Crystal record: IrCo3Ni4Ge4 (P3m1)

This crystal was built from PdCo3Ni4Ge4 (P3m1; itself made from Ni2Ge by substitution) by replacing Pd by Ir.

How was it computed?
The geometry is from r2SCAN (VASP, 500 eV cutoff) under symmetry constraints. Values from PBEsol (VASP) and the machine-learned potential MACE-MPA-0 follow a separate relaxation.

Computing times, on virtual CPUs of a shared Intel Xeon server
Method | k-points | One run
r2SCAN (VASP) | 10×10×3 | not given
r2SCAN (GPAW) | 10×10×3 | 20 min on 8 CPUs
PBEsol (VASP) | 10×10×3 | not given
rMS-RPBEl (VASP) | 10×10×3 | not given
MACE-MPA-0 | n/a | under 1 s on 1 CPU
PBEsol+DMFT (w2dynamics) | 10×10×4 | not given
One run is the wall time to compute the 12-atom cell from scratch, at fixed geometry with those k-points, plus any analysis of its bands, orbitals and charges, which differs between methods. DMFT's k-points and times are for primitive cells, which can have fewer atoms, and one run covers its bands and all the iterations of its loop.

A machine-learned potential finds that this structure, once disturbed, distorts and gains at least 53 meV per atom. r2SCAN tends to overstate a metal's moments. The density of states is a broadened average over interpolated bands, and can be 20% or more from the value at the Fermi level itself. The spins were started parallel, and another order may lie lower.

Where are the atoms?
The crystal is trigonal, P3m1 (No. 156), with a = 4.044 Å, c = 10.209 Å. Its sites are Co 1c (2/3, 1/3, 0.1442), 1c (2/3, 1/3, 0.6421), 1a (0, 0, 0.5032); Ni 1a (0, 0, 0.9946), 1a (0, 0, 0.2367), 1b (1/3, 2/3, 0.8669), 1a (0, 0, 0.7494); Ge 1c (2/3, 1/3, 0.4053), 1b (1/3, 2/3, 0.1043), 1c (2/3, 1/3, 0.8802), 1b (1/3, 2/3, 0.6199); Ir 1b (1/3, 2/3, 0.3532).

What does the calculation predict?
Property | r2SCAN | PBEsol | MACE-MPA-0
Formation energy (eV/atom) | −0.102 | −0.215 | −0.157
Spin moment per atom (μB) | 0.35 | 0.05 | n/a
Volume per atom (Å³) | 12.05 | 11.82 | 12.29
Density of states within 0.4 eV of E_F (states/eV per atom) | 0.58 | 0.79 | n/a

It has no band gap in r2SCAN, and the states at the Fermi level are mainly Ni d and Co d. Dynamical mean-field theory (PBEsol+DMFT in w2dynamics; U = 7.3 eV and J = 0.88 eV on Co d; U = 8.5 eV and J = 0.93 eV on Ni d) describes the paramagnet at 600 K. Such results depend on U and J. The paramagnet is a Fermi liquid. It has a mass enhancement of 1.5 and no large unscreened d moment.

What is known of its stability?
At 0 K, MACE-MPA-0 finds almost no stiffness against one strain.